Relaxed structures from a DFT study of B on In's site in In2O3 (Ia-3)

They can include metastable forms and reference structures, such as a clean host or a free molecule. Learned potentials proposed many of the starting structures, and made any amorphous part.

A periodic cell (BIn31O48, charge +2), relaxed in r2SCAN:
80
Lattice="0 0 -10.1568 0 10.1568 0 10.1568 0 0" pbc="T T T"
In 5.026 0.013 -10.124
In 2.502 2.803 -10.111
In 5.067 5.045 -10.147
In 7.621 7.3 -10.145
O 1.407 6.483 -9.171
O 8.828 8.844 -9.186
O 6.473 3.741 -9.148
O 3.354 1.001 -8.924
O 9.165 1.453 -8.838
O 0.948 3.704 -8.84
O 5.98 6.567 -8.837
O 1.525 9.411 -8.843
O 6.359 0.984 -8.718
O 3.712 3.988 -8.712
O 8.795 6.085 -8.719
O 3.869 8.819 -8.729
B 2.834 9.836 -8.313
In 5.056 2.516 -7.854
In 0.032 7.648 -7.94
In 7.965 0.015 -7.642
In 2.207 5.068 -7.631
In 7.224 5.147 -7.617
In 9.993 2.722 -7.379
In 5.051 7.679 -7.304
O 2.579 9.744 -6.813
O 8.774 4.19 -6.488
O 3.714 6.12 -6.519
O 6.399 9.233 -6.513
O 6.073 3.735 -6.401
O 0.963 6.454 -6.425
O 9.203 8.775 -6.415
O 4.218 1.654 -6.203
O 8.886 1.377 -6.083
O 1.386 3.579 -6.111
O 6.448 6.495 -6.059
O 3.582 8.965 -6.065
In 5.124 0.132 -5.083
In 7.616 2.928 -5.07
In 5.078 5.131 -5.061
In 10.15 5.069 -5.065
In 2.493 7.258 -5.072
In 7.577 7.974 -5.062
In 2.645 2.267 -5.019
In 10.074 10.118 -4.985
O 6.58 1.386 -4.072
O 3.657 3.822 -4.056
O 8.711 6.426 -4.123
O 1.401 8.814 -4.132
O 1.003 1.42 -3.88
O 9.19 3.664 -3.743
O 1.319 6.035 -3.65
O 4.075 6.564 -3.743
O 6.004 8.787 -3.742
O 3.77 0.999 -3.587
O 6.41 4.146 -3.638
O 8.767 9.172 -3.617
In 5.099 2.585 -2.851
In 10.127 7.6 -2.888
In 2.223 10.145 -2.576
In 7.238 0.012 -2.498
In 2.862 5.083 -2.502
In 7.946 5.1 -2.529
In 0.003 2.568 -2.229
In 5.089 7.622 -2.192
O 8.805 1.01 -1.448
O 1.327 4.113 -1.402
O 6.409 6.059 -1.403
O 0.947 8.751 -1.381
O 3.731 9.177 -1.397
O 5.996 1.425 -1.3
O 4.073 3.602 -1.28
O 9.171 6.528 -1.337
O 1.433 1.358 -1.061
O 8.717 3.755 -0.974
O 3.663 6.395 -0.964
O 6.475 8.836 -0.911
In 0.005 0.053 -0.059
In 2.488 7.915 -0.115
In 7.575 2.233 -0.019
In 10.132 5.115 -0.019

A periodic cell (BIn31O48, charge +2), relaxed in r2SCAN:
80
Lattice="0 0 -10.1568 0 10.1568 0 10.1568 0 0" pbc="T T T"
In 10.139 5.081 -10.153
In 7.639 7.271 -10.154
In 2.482 2.829 -10.093
In 5.082 5.027 -10.146
In 4.982 0.044 -10.049
O 8.787 8.824 -9.187
O 6.466 3.695 -9.146
O 1.409 6.491 -9.148
O 3.21 1.102 -8.882
O 9.14 1.432 -8.831
O 0.958 3.698 -8.808
O 6.066 6.469 -8.835
O 1.434 9.444 -8.776
O 6.324 0.955 -8.675
O 3.731 4.035 -8.677
O 8.822 6.061 -8.714
O 3.996 8.675 -8.554
B 2.344 0.177 -7.977
In 0.009 7.635 -7.941
In 5.047 2.521 -7.837
In 7.954 0.002 -7.63
In 7.33 5.023 -7.618
In 2.202 5.082 -7.613
O 3.351 9.329 -7.376
In 0.046 2.509 -7.317
In 5.249 7.509 -7.264
O 1.592 0.831 -6.877
O 8.862 4.06 -6.511
O 3.754 6.197 -6.47
O 6.367 9.151 -6.469
O 6.094 3.701 -6.383
O 0.971 6.466 -6.408
O 9.178 8.729 -6.427
O 4.305 1.55 -6.198
O 8.825 1.309 -6.067
O 1.466 3.672 -6.062
O 6.568 6.39 -6.008
In 2.633 2.16 -5.126
In 7.664 2.875 -5.069
In 0.007 5.02 -5.076
In 0.066 10.112 -5.139
In 5.232 0.134 -5.042
In 5.117 5.07 -5.015
In 2.485 7.141 -5.019
In 7.648 7.946 -5.024
O 1.551 8.803 -4.202
O 3.664 3.746 -4.063
O 8.758 6.395 -4.102
O 6.62 1.362 -4.012
O 1.024 1.39 -3.859
O 9.205 3.642 -3.734
O 4.103 6.527 -3.712
O 6.034 8.746 -3.719
O 3.797 0.91 -3.616
O 6.434 4.093 -3.615
O 1.326 6.001 -3.616
O 8.86 9.178 -3.648
In 0.002 7.594 -2.881
In 5.096 2.541 -2.839
In 2.226 10.154 -2.553
In 2.879 5.041 -2.482
In 7.968 5.07 -2.521
In 7.282 10.128 -2.471
In 0.017 2.538 -2.238
In 5.075 7.622 -2.139
O 8.8 0.998 -1.439
O 1.329 4.101 -1.39
O 6.414 6.045 -1.412
O 0.965 8.751 -1.381
O 5.984 1.395 -1.266
O 4.079 3.589 -1.266
O 9.19 6.512 -1.328
O 3.72 9.195 -1.285
O 1.425 1.35 -1.045
O 8.726 3.733 -0.966
O 3.652 6.415 -0.92
O 6.452 8.823 -0.873
In 10.133 0.048 -0.051
In 7.583 2.21 -0.004
In 2.47 7.967 -0.016

A periodic cell (BIn31O48, charge +3, atomic moments summing to 0.9 μB), relaxed in r2SCAN:
80
Lattice="0 0 -10.1568 0 10.1568 0 10.1568 0 0" pbc="T T T"
In 5.06 5.093 -10.154
In 7.606 7.286 -10.14
In 2.589 8.042 -10.1
O 6.496 3.785 -9.182
O 8.812 8.808 -9.17
O 3.605 1.276 -9.126
O 1.418 6.569 -9.125
O 9.192 1.435 -8.865
O 0.954 3.743 -8.858
O 5.948 6.608 -8.812
O 6.449 1.017 -8.736
O 3.721 4.061 -8.741
O 8.768 6.037 -8.727
O 1.335 9.382 -8.6
O 3.996 9.194 -8.522
B 3.395 0.319 -7.999
In 5.101 2.56 -7.982
In 10.077 7.533 -7.873
O 1.946 0.087 -7.661
In 2.208 5.069 -7.628
In 7.202 5.116 -7.608
In 7.995 10.155 -7.63
In 10.012 2.692 -7.411
In 5.037 7.669 -7.232
O 3.896 1.072 -6.768
O 8.751 4.139 -6.498
O 3.722 6.03 -6.5
O 6.462 9.191 -6.504
O 5.987 3.589 -6.396
O 0.948 6.388 -6.395
O 9.209 8.737 -6.378
O 8.919 1.347 -6.089
O 1.406 3.509 -6.149
O 6.469 6.42 -6.044
O 3.704 8.693 -5.864
In 2.622 2.178 -5.097
In 7.628 2.866 -5.085
In 5.083 5.089 -5.056
In 5.099 10.102 -5.1
In 10.146 5.017 -5.05
In 2.496 7.201 -5.032
In 7.603 7.912 -5.041
In 10.063 10.089 -4.95
O 6.504 1.32 -4.179
O 3.653 3.725 -4.14
O 8.743 6.391 -4.098
O 1.399 8.791 -4.071
O 1.02 1.39 -3.869
O 9.188 3.613 -3.754
O 3.771 0.96 -3.737
O 6.431 4.1 -3.664
O 4.099 6.474 -3.689
O 6.042 8.715 -3.714
O 1.329 5.995 -3.637
O 8.784 9.135 -3.583
In 5.096 2.561 -2.901
In 0.009 7.58 -2.839
In 2.241 10.14 -2.555
In 7.243 0.003 -2.546
In 2.892 5.078 -2.508
In 7.947 5.081 -2.533
In 0.026 2.564 -2.234
In 5.086 7.608 -2.169
O 8.803 1.015 -1.492
O 6.051 1.456 -1.363
O 1.342 4.125 -1.424
O 6.415 6.05 -1.4
O 4.1 3.642 -1.338
O 9.17 6.534 -1.323
O 1.005 8.749 -1.269
O 3.769 9.225 -1.349
O 1.434 1.348 -1.029
O 8.758 3.766 -0.986
O 3.641 6.463 -0.903
O 6.512 8.835 -0.935
In 10.084 0.034 -0.102
In 5.152 0.046 -0.013
In 7.616 2.266 -0.044
In 2.512 2.884 -0.01
In 0.004 5.148 -0.035

A periodic cell (BIn31O48, charge +4), relaxed in HSE06:
80
Lattice="0 0 -10.1568 0 10.1568 0 10.1568 0 0" pbc="T T T"
In 7.624 7.286 -10.146
O 6.458 3.75 -9.165
O 3.496 1.122 -9.11
O 1.366 6.551 -9.128
O 8.878 8.825 -9.143
O 9.16 1.451 -8.814
O 0.932 3.747 -8.827
O 5.961 6.572 -8.833
O 3.965 8.944 -8.799
O 1.685 9.604 -8.82
O 6.379 0.974 -8.716
O 3.69 3.997 -8.706
O 8.732 6.033 -8.728
B 2.995 10.021 -8.648
In 5.066 2.507 -8.002
In 10.047 7.508 -7.886
In 2.193 5.09 -7.629
In 7.165 5.098 -7.624
In 7.984 10.155 -7.618
In 9.975 2.726 -7.368
In 5.07 7.702 -7.321
O 3.042 0.097 -6.744
O 8.69 4.144 -6.479
O 3.675 6.24 -6.521
O 6.392 9.206 -6.473
O 3.848 1.241 -6.374
O 5.9 3.56 -6.386
O 0.915 6.378 -6.399
O 9.18 8.73 -6.383
O 8.898 1.347 -6.073
O 1.37 3.541 -6.108
O 6.435 6.425 -6.078
O 3.599 9.131 -6.079
In 7.596 2.892 -5.066
In 5.053 5.135 -5.066
In 7.583 7.902 -5.053
In 10.096 5.039 -5.034
In 2.429 7.217 -5.041
In 5.198 0.019 -4.931
In 2.518 2.323 -4.87
In 10.026 10.095 -4.944
O 6.565 1.351 -4.074
O 3.651 3.824 -4.064
O 8.701 6.398 -4.09
O 1.409 8.809 -4.139
O 0.969 1.376 -3.831
O 4.053 6.558 -3.751
O 9.165 3.627 -3.737
O 6.398 4.127 -3.671
O 6.063 8.72 -3.698
O 3.773 1.034 -3.638
O 1.293 6.021 -3.638
O 8.778 9.126 -3.597
In 5.114 2.604 -2.83
In 10.13 7.583 -2.847
In 2.229 10.142 -2.553
In 2.853 5.106 -2.495
In 7.922 5.082 -2.522
In 7.314 10.151 -2.477
In 10.133 2.563 -2.198
In 5.082 7.592 -2.184
O 8.838 0.994 -1.408
O 1.313 4.129 -1.41
O 6.394 6.054 -1.402
O 0.971 8.759 -1.351
O 3.76 9.178 -1.418
O 6.071 1.445 -1.329
O 4.077 3.637 -1.298
O 9.158 6.515 -1.321
O 1.438 1.381 -1.057
O 8.71 3.757 -0.976
O 3.634 6.408 -0.952
O 6.534 8.817 -0.941
In 5.154 0.003 -0.066
In 2.487 7.932 -0.091
In 0.042 0.061 -0.013
In 7.618 2.237 -0.004
In 2.477 2.886 -0.007
In 5.057 5.071 -0.003
In 10.12 5.117 -0.022

A periodic cell (BIn31O48, charge +2), relaxed in HSE06:
80
Lattice="0 0 -10.1568 0 10.1568 0 10.1568 0 0" pbc="T T T"
O 3.857 1.552 -9.478
O 6.459 3.755 -9.204
O 8.908 8.811 -9.167
O 1.344 6.606 -9.136
O 9.221 1.424 -8.855
O 6.479 0.942 -8.767
O 0.938 3.76 -8.848
O 8.706 6.018 -8.762
O 5.95 6.608 -8.839
O 3.695 4.182 -8.74
O 3.802 8.802 -8.715
O 2.677 9.552 -8.146
In 5 2.466 -8.021
In 9.989 7.448 -7.872
In 2.184 5.097 -7.622
In 7.161 5.052 -7.639
In 7.986 10.153 -7.622
In 10.084 2.626 -7.36
In 5.033 7.645 -7.237
B 2.93 10.106 -6.78
O 3.937 1.104 -6.566
O 5.942 3.56 -6.459
O 8.738 4.116 -6.525
O 3.684 6.141 -6.49
O 6.398 9.157 -6.515
O 1.656 0.505 -6.373
O 0.927 6.416 -6.399
O 9.156 8.697 -6.414
O 8.874 1.331 -6.099
O 1.374 3.593 -6.116
O 6.457 6.391 -6.072
O 3.538 8.965 -5.985
In 5.119 0 -5.064
In 2.525 2.133 -5.085
In 7.61 2.864 -5.127
In 10.129 5.023 -5.063
In 5.041 5.062 -5.11
In 7.596 7.919 -5.068
In 0.033 10.089 -5.058
In 2.492 7.278 -5.05
O 6.519 1.336 -4.182
O 3.628 3.713 -4.193
O 8.714 6.397 -4.105
O 1.417 8.767 -3.983
O 0.973 1.401 -3.753
O 9.157 3.634 -3.766
O 4.091 6.506 -3.762
O 3.762 0.977 -3.665
O 6.406 4.106 -3.715
O 1.314 6.017 -3.669
O 6.054 8.725 -3.738
O 8.813 9.16 -3.655
In 5.083 2.568 -2.917
In 10.134 7.594 -2.864
In 7.27 0.01 -2.577
In 2.878 5.059 -2.597
In 7.919 5.071 -2.561
In 2.218 0.031 -2.519
In 10.153 2.569 -2.236
In 5.088 7.602 -2.219
O 8.784 1.016 -1.481
O 6.09 1.449 -1.428
O 4.107 3.719 -1.424
O 1.327 4.133 -1.437
O 6.413 6.068 -1.427
O 3.741 9.161 -1.412
O 9.164 6.526 -1.34
O 0.966 8.766 -1.22
O 1.388 1.359 -0.987
O 8.716 3.754 -1.002
O 3.646 6.403 -1.011
O 6.489 8.849 -0.945
In 5.065 0.096 -0.077
In 10.063 0.077 -0.122
In 2.537 7.886 -0.121
In 7.579 2.237 -0.037
In 2.539 2.935 -0.05
In 5.058 5.08 -0.021
In 10.117 5.104 -0.043
In 7.59 7.3 -0.01

A periodic cell (BIn31O48, charge +1, net moment 1 μB), relaxed in HSE06:
80
Lattice="0 0 -10.1568 0 10.1568 0 10.1568 0 0" pbc="T T T"
In 0.003 0.03 -10.149
In 2.625 7.962 -10.101
O 3.825 1.447 -9.41
O 6.495 3.72 -9.19
O 1.421 6.47 -9.171
O 8.817 8.81 -9.164
O 4.256 8.64 -8.986
O 9.223 1.408 -8.81
O 0.959 3.691 -8.827
O 6.08 6.472 -8.842
O 6.471 0.966 -8.739
O 3.73 4.085 -8.739
O 8.816 6.049 -8.738
O 1.504 9.199 -8.292
In 5.123 2.545 -7.916
In 10.135 7.574 -7.915
In 2.199 5.072 -7.624
In 7.275 5.091 -7.624
In 7.968 10.14 -7.603
In 5.041 7.637 -7.376
In 10.143 2.545 -7.3
B 2.072 9.671 -7.1
O 1.456 0.636 -6.517
O 8.823 4.101 -6.511
O 3.715 6.144 -6.525
O 6.306 9.184 -6.529
O 4.202 1.566 -6.354
O 6.086 3.719 -6.423
O 0.936 6.414 -6.413
O 9.124 8.714 -6.387
O 3.064 8.973 -6.388
O 8.802 1.337 -6.053
O 1.414 3.606 -6.091
O 6.459 6.457 -6.081
In 5.095 0.113 -5.153
In 2.601 2.15 -5.113
In 7.624 2.906 -5.091
In 10.145 5.04 -5.061
In 5.071 5.11 -5.092
In 2.466 7.288 -5.106
In 7.564 7.938 -5.057
In 10.121 10.131 -5.003
O 6.542 1.369 -4.123
O 3.653 3.765 -4.119
O 8.722 6.414 -4.099
O 1.404 8.791 -4.011
O 0.998 1.409 -3.755
O 4.073 6.564 -3.798
O 5.993 8.787 -3.798
O 3.757 0.961 -3.666
O 9.18 3.642 -3.739
O 6.41 4.125 -3.666
O 1.321 6.039 -3.67
O 8.799 9.157 -3.625
In 5.086 2.555 -2.899
In 0.005 7.609 -2.835
In 7.278 0.024 -2.567
In 2.886 5.099 -2.573
In 2.231 0.006 -2.508
In 7.952 5.08 -2.546
In 0.002 2.54 -2.211
In 5.078 7.623 -2.235
O 1.323 4.137 -1.455
O 3.771 9.183 -1.451
O 8.833 0.981 -1.426
O 6.062 1.417 -1.356
O 4.1 3.652 -1.353
O 6.419 6.057 -1.445
O 9.191 6.509 -1.338
O 1.015 8.75 -1.193
O 8.74 3.747 -0.976
O 3.661 6.404 -1.006
O 6.585 8.794 -1.041
O 1.438 1.359 -0.946
In 7.625 2.206 -0.014
In 2.489 2.978 -0.044
In 5.09 5.073 -0.023
In 10.155 5.107 -0.013
In 7.633 7.27 -0.01
In 5.19 10.07 -0.025

A periodic cell (BIn31O48), relaxed in HSE06:
80
Lattice="0 0 -10.1568 0 10.1568 0 10.1568 0 0" pbc="T T T"
In 0.032 0.032 -10.133
In 5.072 0.014 -10.132
In 2.627 7.96 -10.101
O 3.829 1.488 -9.353
O 6.505 3.718 -9.213
O 1.416 6.479 -9.17
O 8.827 8.805 -9.165
O 4.276 8.569 -9.013
O 9.241 1.406 -8.807
O 0.993 3.675 -8.826
O 6.119 6.462 -8.842
O 6.502 0.951 -8.735
O 3.749 4.192 -8.735
O 8.832 6.034 -8.746
O 1.472 9.221 -8.313
In 5.054 2.51 -7.98
In 10.128 7.565 -7.918
In 2.205 5.084 -7.632
In 7.279 5.059 -7.647
In 7.972 10.138 -7.608
In 5.061 7.625 -7.393
In 0.019 2.536 -7.304
B 2.054 9.698 -7.124
O 1.439 0.667 -6.535
O 6.075 3.704 -6.456
O 8.833 4.094 -6.515
O 3.717 6.169 -6.514
O 6.31 9.176 -6.52
O 0.938 6.418 -6.41
O 9.127 8.714 -6.385
O 3.026 8.99 -6.402
O 4.233 1.59 -6.298
O 8.807 1.335 -6.057
O 1.424 3.619 -6.081
O 6.475 6.447 -6.085
In 5.114 0.125 -5.141
In 2.611 2.156 -5.107
In 7.618 2.905 -5.112
In 10.152 5.035 -5.061
In 5.071 5.107 -5.11
In 2.473 7.296 -5.106
In 7.561 7.939 -5.054
In 10.113 10.134 -5
O 6.56 1.371 -4.118
O 3.659 3.773 -4.127
O 8.726 6.412 -4.101
O 1.397 8.793 -4.016
O 0.997 1.413 -3.771
O 4.083 6.576 -3.797
O 5.996 8.791 -3.788
O 9.188 3.639 -3.739
O 6.425 4.133 -3.688
O 1.325 6.039 -3.664
O 3.763 0.968 -3.649
O 8.793 9.154 -3.617
In 5.102 2.565 -2.895
In 0.006 7.606 -2.832
In 2.898 5.099 -2.565
In 2.223 0.011 -2.51
In 7.271 0.02 -2.531
In 7.96 5.072 -2.542
In 0.019 2.539 -2.198
In 5.071 7.65 -2.21
O 6.432 6.075 -1.459
O 3.748 9.195 -1.453
O 8.844 0.974 -1.416
O 6.083 1.431 -1.372
O 4.138 3.702 -1.388
O 1.364 4.108 -1.429
O 9.199 6.498 -1.334
O 1.006 8.736 -1.198
O 1.429 1.346 -0.975
O 8.753 3.739 -0.979
O 3.662 6.417 -1.016
O 6.544 8.823 -1.004
In 7.622 2.191 -0.012
In 2.595 2.901 -0.02
In 0.025 5.08 -0.009
In 5.102 5.087 -0.028
In 7.631 7.287 -0.016

A periodic cell (BIn31O48, charge +1, net moment 1 μB), relaxed in HSE06:
80
Lattice="0 0 -10.1568 0 10.1568 0 10.1568 0 0" pbc="T T T"
In 0.024 0.051 -10.15
O 3.798 1.443 -9.322
O 6.498 3.75 -9.202
O 1.388 6.47 -9.174
O 8.844 8.813 -9.173
O 4.281 8.543 -8.957
O 9.233 1.412 -8.813
O 0.981 3.676 -8.829
O 8.785 6.049 -8.751
O 6.03 6.561 -8.841
O 6.494 0.963 -8.747
O 3.742 4.171 -8.729
O 1.562 9.197 -8.39
In 5.047 2.509 -7.967
In 10.116 7.558 -7.919
In 2.198 5.068 -7.629
In 7.267 5.065 -7.638
In 7.973 10.143 -7.617
In 0.013 2.538 -7.31
In 5.085 7.584 -7.234
B 2.11 9.671 -7.177
O 1.468 0.608 -6.568
O 8.831 4.098 -6.522
O 3.716 6.134 -6.482
O 3.105 8.951 -6.487
O 6.319 9.172 -6.506
O 6.07 3.699 -6.448
O 0.942 6.416 -6.418
O 9.132 8.711 -6.397
O 4.23 1.572 -6.295
O 8.815 1.331 -6.065
O 1.425 3.607 -6.087
O 6.498 6.424 -6.052
In 5.132 0.135 -5.122
In 2.613 2.145 -5.11
In 7.631 2.906 -5.111
In 10.153 5.028 -5.064
In 5.072 5.078 -5.081
In 2.469 7.279 -5.098
In 7.587 7.942 -5.038
In 10.133 10.129 -5.025
O 6.57 1.377 -4.117
O 3.65 3.761 -4.117
O 8.733 6.41 -4.1
O 1.422 8.793 -4.041
O 1.004 1.41 -3.788
O 4.084 6.571 -3.783
O 6.008 8.792 -3.774
O 9.186 3.642 -3.74
O 6.428 4.134 -3.677
O 1.326 6.035 -3.665
O 3.778 0.957 -3.632
O 8.809 9.16 -3.626
In 5.101 2.583 -2.898
In 0 7.6 -2.85
In 2.888 5.089 -2.557
In 2.223 0.016 -2.522
In 7.293 0.034 -2.543
In 7.955 5.082 -2.538
In 0.025 2.547 -2.214
In 5.071 7.652 -2.212
O 8.846 0.987 -1.423
O 6.11 1.476 -1.388
O 4.13 3.703 -1.373
O 1.357 4.11 -1.426
O 6.424 6.092 -1.44
O 3.728 9.192 -1.388
O 9.191 6.51 -1.332
O 0.975 8.752 -1.246
O 1.433 1.346 -0.985
O 8.749 3.748 -0.985
O 3.653 6.436 -0.996
O 6.508 8.857 -0.98
In 5.095 0.116 -0.061
In 7.638 2.223 -0.003
In 2.584 2.892 -0.012
In 0.003 5.076 -0.013
In 5.089 5.091 -0.019
In 7.625 7.309 -0.017
In 2.524 7.935 -0.016

A periodic cell (BIn31O48, charge +4), relaxed in DD-RSH-CAM:
80
Lattice="0 0 -10.1568 0 10.1568 0 10.1568 0 0" pbc="T T T"
In 7.62 7.279 -10.149
O 6.446 3.746 -9.165
O 3.543 1.127 -9.125
O 1.349 6.563 -9.118
O 8.887 8.817 -9.132
O 1.739 9.626 -8.896
O 9.168 1.448 -8.815
O 0.926 3.763 -8.822
O 5.958 6.567 -8.824
O 3.988 8.961 -8.811
O 6.398 0.982 -8.724
O 3.678 3.992 -8.712
O 8.713 6.024 -8.73
B 3.034 10.034 -8.704
In 5.069 2.51 -8.005
In 10.014 7.476 -7.867
In 2.186 5.091 -7.63
In 7.147 5.093 -7.616
In 7.993 10.153 -7.617
In 9.967 2.732 -7.372
In 5.068 7.708 -7.316
O 3.094 0.103 -6.752
O 8.68 4.138 -6.47
O 3.659 6.253 -6.513
O 6.405 9.202 -6.468
O 3.846 1.227 -6.367
O 5.901 3.575 -6.393
O 0.904 6.352 -6.396
O 9.172 8.72 -6.376
O 8.9 1.343 -6.076
O 1.359 3.524 -6.104
O 6.419 6.429 -6.071
O 3.625 9.158 -6.082
In 7.595 2.895 -5.06
In 5.05 5.135 -5.058
In 10.086 5.034 -5.026
In 2.416 7.201 -5.033
In 7.575 7.903 -5.046
In 5.201 0.025 -4.926
In 2.517 2.325 -4.861
In 10.017 10.087 -4.938
O 6.561 1.358 -4.076
O 3.652 3.824 -4.064
O 8.696 6.396 -4.082
O 1.401 8.797 -4.143
O 0.974 1.357 -3.823
O 9.165 3.626 -3.729
O 6.401 4.124 -3.672
O 4.045 6.548 -3.743
O 6.058 8.726 -3.692
O 3.77 1.046 -3.631
O 1.287 6.016 -3.636
O 8.77 9.121 -3.596
In 5.111 2.606 -2.827
In 10.123 7.583 -2.847
In 2.852 5.107 -2.493
In 7.92 5.08 -2.516
In 2.229 10.141 -2.55
In 7.317 10.155 -2.481
In 10.132 2.56 -2.19
In 5.075 7.594 -2.183
O 8.836 0.995 -1.401
O 1.315 4.131 -1.403
O 6.392 6.058 -1.397
O 0.969 8.765 -1.364
O 3.76 9.172 -1.421
O 6.08 1.442 -1.339
O 4.073 3.651 -1.301
O 9.154 6.509 -1.321
O 1.433 1.389 -1.055
O 8.715 3.754 -0.976
O 3.632 6.413 -0.948
O 6.543 8.814 -0.947
In 5.175 0.002 -0.079
In 2.477 7.935 -0.092
In 0.042 0.059 -0.015
In 7.621 2.236 -0.003
In 2.473 2.893 -0.011
In 5.054 5.077 0
In 10.117 5.118 -0.023

A periodic cell (BIn31O48, charge +2), relaxed in DD-RSH-CAM:
80
Lattice="0 0 -10.1568 0 10.1568 0 10.1568 0 0" pbc="T T T"
O 3.884 1.58 -9.511
O 6.449 3.75 -9.209
O 8.907 8.813 -9.165
O 1.333 6.622 -9.135
O 9.215 1.428 -8.858
O 6.484 0.944 -8.777
O 0.926 3.782 -8.847
O 3.679 4.182 -8.75
O 8.697 6.017 -8.771
O 5.952 6.593 -8.832
O 3.808 8.798 -8.698
O 2.719 9.552 -8.121
In 5.005 2.464 -8.027
In 9.973 7.434 -7.868
In 2.179 5.099 -7.624
In 7.147 5.054 -7.643
In 7.988 10.155 -7.626
In 10.048 2.661 -7.375
In 5.039 7.64 -7.23
B 2.967 10.089 -6.753
O 3.958 1.084 -6.556
O 5.94 3.568 -6.471
O 8.719 4.122 -6.517
O 3.676 6.141 -6.483
O 6.411 9.15 -6.506
O 0.923 6.4 -6.404
O 9.159 8.7 -6.418
O 1.703 0.471 -6.321
O 8.884 1.334 -6.109
O 1.357 3.576 -6.124
O 6.447 6.392 -6.07
O 3.571 8.949 -5.968
In 2.519 2.122 -5.085
In 7.607 2.867 -5.124
In 10.126 5.023 -5.063
In 5.038 5.058 -5.109
In 7.599 7.92 -5.07
In 0.043 10.087 -5.06
In 5.128 10.154 -5.055
In 2.497 7.273 -5.044
O 6.519 1.339 -4.181
O 3.629 3.706 -4.196
O 8.72 6.403 -4.103
O 1.412 8.755 -3.978
O 9.155 3.642 -3.764
O 4.091 6.494 -3.753
O 3.756 0.979 -3.664
O 0.971 1.394 -3.744
O 6.408 4.101 -3.719
O 1.317 6.016 -3.679
O 6.061 8.728 -3.73
O 8.813 9.16 -3.666
In 5.075 2.568 -2.922
In 10.132 7.596 -2.867
In 7.272 0.008 -2.58
In 2.878 5.063 -2.598
In 7.917 5.075 -2.566
In 2.213 0.032 -2.517
In 10.15 2.569 -2.236
In 5.086 7.604 -2.215
O 8.774 1.021 -1.486
O 6.09 1.444 -1.44
O 4.104 3.732 -1.434
O 1.328 4.132 -1.437
O 6.416 6.071 -1.42
O 3.735 9.164 -1.4
O 9.162 6.524 -1.346
O 0.972 8.78 -1.216
O 1.377 1.368 -0.989
O 8.715 3.754 -1.011
O 3.651 6.413 -1.011
O 6.484 8.844 -0.949
In 5.073 0.099 -0.085
In 10.043 0.084 -0.136
In 2.535 2.942 -0.057
In 10.114 5.106 -0.052
In 2.541 7.888 -0.116
In 7.573 2.236 -0.045
In 5.049 5.081 -0.022
In 7.584 7.299 -0.012

A periodic cell (BIn31O48, charge +1, net moment 1 μB), relaxed in DD-RSH-CAM:
80
Lattice="0 0 -10.1568 0 10.1568 0 10.1568 0 0" pbc="T T T"
In 2.63 7.951 -10.107
O 3.858 1.476 -9.48
O 6.483 3.707 -9.189
O 1.419 6.476 -9.172
O 8.824 8.812 -9.164
O 4.269 8.598 -8.999
O 9.216 1.407 -8.805
O 0.961 3.7 -8.829
O 6.098 6.452 -8.838
O 6.474 0.956 -8.747
O 3.723 4.101 -8.748
O 8.821 6.054 -8.744
O 1.496 9.181 -8.253
In 5.126 2.557 -7.922
In 10.138 7.58 -7.913
In 2.198 5.079 -7.626
In 7.278 5.093 -7.626
In 7.971 10.14 -7.603
In 5.051 7.621 -7.38
In 10.126 2.562 -7.305
B 2.057 9.648 -7.066
O 1.456 0.612 -6.482
O 8.818 4.107 -6.504
O 3.714 6.143 -6.519
O 6.303 9.184 -6.522
O 4.21 1.574 -6.359
O 6.091 3.727 -6.426
O 0.937 6.405 -6.417
O 9.115 8.72 -6.388
O 3.043 8.954 -6.367
O 8.805 1.346 -6.056
O 1.408 3.593 -6.099
O 6.46 6.458 -6.08
In 5.107 0.125 -5.149
In 2.6 2.148 -5.113
In 7.625 2.912 -5.086
In 10.143 5.045 -5.063
In 5.073 5.111 -5.093
In 2.46 7.283 -5.104
In 7.565 7.94 -5.058
In 10.118 10.133 -4.996
O 6.537 1.378 -4.117
O 3.66 3.759 -4.119
O 8.726 6.418 -4.093
O 1.39 8.783 -3.997
O 4.075 6.554 -3.795
O 6.003 8.792 -3.791
O 3.754 0.967 -3.679
O 0.997 1.402 -3.741
O 9.18 3.651 -3.737
O 6.416 4.123 -3.671
O 1.327 6.038 -3.68
O 8.793 9.161 -3.627
In 5.086 2.556 -2.893
In 0.004 7.61 -2.839
In 7.272 0.022 -2.565
In 2.891 5.099 -2.58
In 2.231 0.009 -2.503
In 7.952 5.081 -2.548
In 0 2.544 -2.209
In 5.076 7.623 -2.238
O 1.328 4.145 -1.451
O 3.77 9.177 -1.452
O 8.822 0.989 -1.424
O 6.06 1.402 -1.357
O 4.1 3.663 -1.36
O 6.425 6.061 -1.442
O 9.193 6.506 -1.342
O 1.02 8.767 -1.186
O 8.743 3.746 -0.98
O 3.668 6.402 -1.018
O 6.583 8.786 -1.037
O 1.422 1.374 -0.945
In 2.486 3 -0.056
In 10.147 0.04 -0.001
In 7.616 2.204 -0.02
In 5.093 5.077 -0.029
In 10.153 5.11 -0.012
In 7.64 7.265 -0.011
In 5.199 10.046 -0.017
